Relaxed structures: Nb2Mo4IrAl

One point defect at a time was put into Nb2Mo4IrAl: Nb-on-Ir antisite; C interstitial. The perfect cell has 32 atoms. Its lattice was held, and the atoms relaxed.

Nb2Mo4IrAl (Pm), relaxed in PBEsol:
{"group": "Pm", "cell": {"a": 4.98, "b": 4.989, "c": 5.016, "beta": 90.29}, "sites": [["Al", "1b", 0.497, 0.5, 0.4969], ["Ir", "1a", 0.9999, 0, 0.0016], ["Mo", "1a", 0.4956, 0, 0.2542], ["Mo", "1b", 0.2533, 0.5, 0.9951], ["Mo", "2c", 0.0012, 0.2506, 0.4971], ["Nb", "1a", 0.4979, 0, 0.7533], ["Nb", "1b", 0.754, 0.5, 0.0047]]}

A neutral Nb-on-Ir antisite in Nb2Mo4IrAl (Pm), 32-atom cell, relaxed in r2SCAN:
32
Lattice="4.9895 -5.0179 -5.0353 -4.9895 -5.0179 5.0353 -5.0235 5.0179 -5.0692" pbc="T T T"
Mo -0.026 -1.262 -7.559
Nb -2.519 0 -6.31
Nb -3.784 -2.457 -5.057
Mo -1.291 -2.52 -5.071
Nb -3.784 2.457 -5.057
Ir 0.004 -5.018 -5.035
Nb 4.974 -5.018 -5.027
Nb 1.213 -2.485 -5.022
Ir -5.022 0 -5.05
Mo -2.497 -5.018 -3.785
Mo 2.471 -5.018 -3.761
Mo -2.46 0 -3.777
Al -2.498 -2.508 -2.55
Mo -5.032 -1.267 -2.575
Mo -5.032 1.267 -2.575
Mo -0.013 -6.283 -2.55
Mo -5.015 -3.756 -2.524
Mo -0.013 -3.753 -2.55
Mo -0.008 -1.252 -2.541
Nb -2.454 -5.018 -1.254
Nb -7.445 0 -1.276
Nb -2.582 0 -1.267
Mo -1.266 -7.509 -0.021
Ir -5.002 -5.018 -0.035
Mo -6.281 -2.498 -0.036
Nb -3.776 -2.533 0.014
Mo -1.266 -2.527 -0.021
Mo -2.494 -5.018 1.287
Al -2.478 -7.53 2.501
Mo -4.997 -3.766 2.494
Al -7.487 -2.509 2.485
Al -2.478 -2.506 2.501

A neutral Nb-on-Ir antisite in Nb2Mo4IrAl (Pm), 32-atom cell, relaxed in PBEsol:
32
Lattice="4.9677 -4.9888 -5.003 -4.9677 -4.9888 5.003 -4.9932 4.9888 -5.0284" pbc="T T T"
Mo -0.018 -1.25 -7.503
Nb -2.496 0 -6.265
Ir -0.004 -4.989 -4.997
Nb 4.956 -4.989 -4.996
Mo -1.278 -2.502 -5.029
Nb 1.215 -2.478 -4.995
Nb -3.762 -2.446 -5.019
Ir -4.995 0 -5.013
Ir -0.014 0 -5.018
Nb -3.762 2.446 -5.019
Mo -2.47 -4.989 -3.762
Mo 2.456 -4.989 -3.742
Mo -2.46 0 -3.747
Mo -0.01 -6.248 -2.523
Mo -4.986 -3.739 -2.5
Mo -0.01 -3.73 -2.523
Al -2.484 -2.494 -2.528
Mo -4.998 -1.257 -2.546
Mo -0.006 -1.243 -2.531
Mo -4.998 1.257 -2.546
Nb -7.41 0 -1.262
Nb -2.557 0 -1.254
Nb -2.46 -4.989 -1.249
Mo -1.253 -7.459 -0.016
Mo -6.245 -2.486 -0.026
Nb -3.753 -2.51 0.008
Mo -1.253 -2.519 -0.016
Mo -2.482 -4.989 1.275
Al -2.468 -7.487 2.485
Mo -4.974 -3.746 2.472
Al -7.451 -2.495 2.475
Al -2.468 -2.491 2.485

A neutral C interstitial in Nb2Mo4IrAl (Pm), 32-atom cell, relaxed in r2SCAN:
33
Lattice="4.9895 -5.0179 -5.0353 -4.9895 -5.0179 5.0353 -5.0235 5.0179 -5.0692" pbc="T T T"
Mo -0.274 -1.39 -7.408
Nb -2.53 0.055 -6.26
Nb -3.766 -2.478 -5.005
Mo -1.278 -2.458 -5.038
Nb 1.237 -2.484 -4.974
Nb -3.764 2.602 -4.988
Ir -4.982 -4.971 -4.941
Mo -2.092 -4.837 -3.859
Mo 2.503 -5.042 -3.709
Mo -2.518 0.019 -3.724
C -3.762 -5.671 -3.322
Mo -4.989 -1.261 -2.553
Al -2.487 -7.513 -2.529
Mo 0 -6.256 -2.5
Mo -4.945 -3.763 -2.538
Mo 0.062 -3.727 -2.49
Al -7.443 -2.518 -2.547
Al -2.44 -2.448 -2.509
Mo 0.038 -1.238 -2.506
Mo -5.049 1.192 -2.522
Nb -2.547 -4.988 -1.284
Nb -7.477 -0.007 -1.331
Nb -2.391 0.01 -1.213
Ir -4.846 0.006 -0.099
Mo -1.248 -7.506 -0.048
Ir -0.011 -4.991 -0.011
Mo -6.255 -2.521 -0.043
Nb -3.753 -2.534 0.017
Mo -1.27 -2.539 0.01
Ir -5.005 -5.003 0.059
Mo -2.445 -5.043 1.262
Mo -4.987 -3.745 2.533
Al -2.578 -2.538 2.518

A neutral C interstitial in Nb2Mo4IrAl (Pm), 32-atom cell, relaxed in PBEsol:
33
Lattice="4.9677 -4.9888 -5.003 -4.9677 -4.9888 5.003 -4.9932 4.9888 -5.0284" pbc="T T T"
Mo -0.269 -1.379 -7.341
Nb -2.516 0.054 -6.216
Nb -3.741 -2.463 -4.97
Mo -1.262 -2.441 -4.991
Ir -4.956 -4.948 -4.91
Nb 1.239 -2.471 -4.949
Nb -3.738 2.587 -4.941
Mo -2.078 -4.803 -3.832
Mo 2.492 -5.011 -3.689
Mo -2.499 0.02 -3.7
C -3.749 -5.638 -3.311
Al -2.472 -7.47 -2.505
Mo 0.006 -6.219 -2.484
Mo -4.919 -3.749 -2.514
Mo 0.063 -3.704 -2.47
Al -7.403 -2.502 -2.521
Al -2.428 -2.435 -2.487
Mo -4.957 -1.254 -2.531
Mo 0.042 -1.229 -2.483
Mo -5.019 1.185 -2.506
Nb -2.531 -4.967 -1.284
Nb -7.434 -0.006 -1.312
Nb -2.386 0.011 -1.205
Ir -4.826 0.006 -0.086
Mo -1.237 -7.462 -0.035
Ir -0.011 -4.961 -0.009
Mo -6.214 -2.504 -0.032
Nb -3.731 -2.523 0.014
Mo -1.258 -2.523 0.013
Ir -4.984 -4.972 0.064
Mo -2.44 -5.012 1.25
Mo -4.963 -3.723 2.526
Al -2.565 -2.525 2.501
